Orthorhombic Ba2Cd2Au4LiZn from first principles

This crystal was modelled from BaMgAu2Ag (I-4m2) by replacing Mg by Cd, then replacing 50% of the Ag by Zn in an ordered pattern, then replacing Ag by Li.

Our DFT code relaxed the cell in r2SCAN, with our DFT code's soft PAW datasets, plane waves to 500 eV, Gaussian smearing of 0.1 eV. A copy was also relaxed with the hybrid HSE06 (our DFT code), PBEsol (our DFT code) and the machine-learned potential PET-MAD-S 1.6.

Computing times, on virtual CPUs of a shared AMD EPYC server
Method | k-points | One run
r2SCAN (our DFT code) | 5×5×5 | 1.8 min on 1 CPU
PBEsol (our DFT code) | 5×5×5 | 92 s on 1 CPU
r2SCAN+SOC (our DFT code) | 5×5×5 | 1.9 min on 2 CPUs
OFR2 (VASP) | 5×5×5 | not given
HSE06 (our DFT code) | 5×5×5 | 81 s on 6 CPUs
HISS (our DFT code) | 5×5×5 | 80 s on 6 CPUs
PET-MAD-S 1.6 | n/a | under 1 s on 1 CPU
One run is the wall time to compute the 10-atom cell from scratch, at fixed geometry with those k-points, plus any analysis of its bands, orbitals and charges, which differs between methods.

HSE06 tends to make a metal's bands too wide and its moments too large, so a GGA is often nearer to measurement. The density of states is a broadened average over interpolated bands, and can be 20% or more from the value at the Fermi level itself.

The crystal is orthorhombic (C222). Its primitive cell in POSCAR format:
Ba2Cd2Au4LiZn
1.0
4.4472 4.4472 0
4.4433 -4.4433 0
-2.2236 -2.2236 -6.2354
Cd Zn Li Ba Au
2 1 1 2 4
Direct
0 0.25 0.5
0.5 0.75 0.5
0.5 0.25 0.5
0 0.75 0.5
0 0.9947 0
0.5 0.5053 0
0.6062 0.0082 0.2291
0.1229 0.4918 0.2291
0.8771 0.4918 0.7709
0.3938 0.0082 0.7709

Property | r2SCAN | HSE06 | PBEsol | PET-MAD-S 1.6
Formation energy (eV/atom) | −0.573 | −0.515 | −0.497 | −0.584
Volume per atom (Å³) | 24.64 | 25.15 | 23.72 | 24.64
Bulk modulus (GPa) | n/a | n/a | 56 | 54
Density of states at E_F (states/eV per atom) | 0.41 | 0.37 | 0.42 | n/a
Shear modulus (GPa) | n/a | n/a | 14 | 15
Debye temperature from elasticity (K) | n/a | n/a | 141 | 148
Highest phonon at Γ (cm⁻¹) | 252 | n/a | 255 | 256

It has no band gap in r2SCAN. It has none in HSE06 or HISS either. With 7×6×7 k-points in place of 5×5×5, r2SCAN gives a density of states at E_F of 0.46 states/eV per atom.

At 0 K, r2SCAN finds no imaginary vibration at the zone centre.